Relaxed structures: Ge

In pure Ge, one Ge atom in 36 (site 1 of 2) was replaced by Mg, Zn or Ag. All runs used one cell of 36 atoms, in which the atoms and the lattice relaxed.

Mg substituting for Ge (site 1 of 2) in Ge (P63/mmc), 1 in 36, relaxed in PBEsol (GPAW) (doubtful: the cells may differ in a second way, such as a distortion that only some of them made, so their differences needn't come from the stated change):
{"group": "P-3m1", "cell": {"a": 8.947, "c": 9.61}, "sites": [["Ge", "1b", 0, 0, 0.5], ["Ge", "2d", "1/3", "2/3", 0.4863], ["Ge", "2d", "1/3", "2/3", 0.9896], ["Ge", "6g", 0, 0.3257, 0], ["Ge", "6h", 0, 0.3446, 0.5], ["Ge", "6i", 0.1093, 0.5546, 0.2279], ["Ge", "6i", 0.1134, 0.2268, 0.2715], ["Ge", "6i", 0.2232, 0.4464, 0.7431], ["Mg", "1a", 0, 0, 0]]}

Zn substituting for Ge (site 1 of 2) in Ge (P63/mmc), 1 in 36, relaxed in PBEsol (GPAW) (doubtful: the cells may differ in a second way, such as a distortion that only some of them made, so their differences needn't come from the stated change):
{"group": "P-3m1", "cell": {"a": 8.902, "c": 9.654}, "sites": [["Ge", "1b", 0, 0, 0.5], ["Ge", "2d", "1/3", "2/3", 0.4816], ["Ge", "2d", "1/3", "2/3", 0.9896], ["Ge", "6g", 0, 0.3184, 0], ["Ge", "6h", 0, 0.3439, 0.5], ["Ge", "6i", 0.1094, 0.5547, 0.2263], ["Ge", "6i", 0.112, 0.2241, 0.2691], ["Ge", "6i", 0.2223, 0.4447, 0.7424], ["Zn", "1a", 0, 0, 0]]}

Ag substituting for Ge (site 1 of 2) in Ge (P63/mmc), 1 in 36, relaxed in PBEsol (GPAW) (doubtful: the cells may differ in a second way, such as a distortion that only some of them made, so their differences needn't come from the stated change):
{"group": "P-3m1", "cell": {"a": 8.897, "c": 9.689}, "sites": [["Ag", "1a", 0, 0, 0], ["Ge", "1b", 0, 0, 0.5], ["Ge", "2d", "1/3", "2/3", 0.4823], ["Ge", "2d", "1/3", "2/3", 0.991], ["Ge", "6g", 0, 0.3208, 0], ["Ge", "6h", 0, 0.3447, 0.5], ["Ge", "6i", 0.1073, 0.5537, 0.228], ["Ge", "6i", 0.1137, 0.2273, 0.2706], ["Ge", "6i", 0.2234, 0.4469, 0.742]]}
